Relaxed structures: SiGe

In SiGe, a fraction x of the Ge atoms was replaced by C. Every composition used one cell of 8 atoms with 4 of these sites, and the atoms and the lattice relaxed.

Si2GeC (P-4m2), relaxed in PBE (VASP):
{"group": "P-4m2", "cell": {"a": 3.45, "c": 5.134}, "sites": [["C", "1d", 0, 0, 0.5], ["Ge", "1b", 0.5, 0.5, 0], ["Si", "2g", 0, 0.5, 0.695]]}
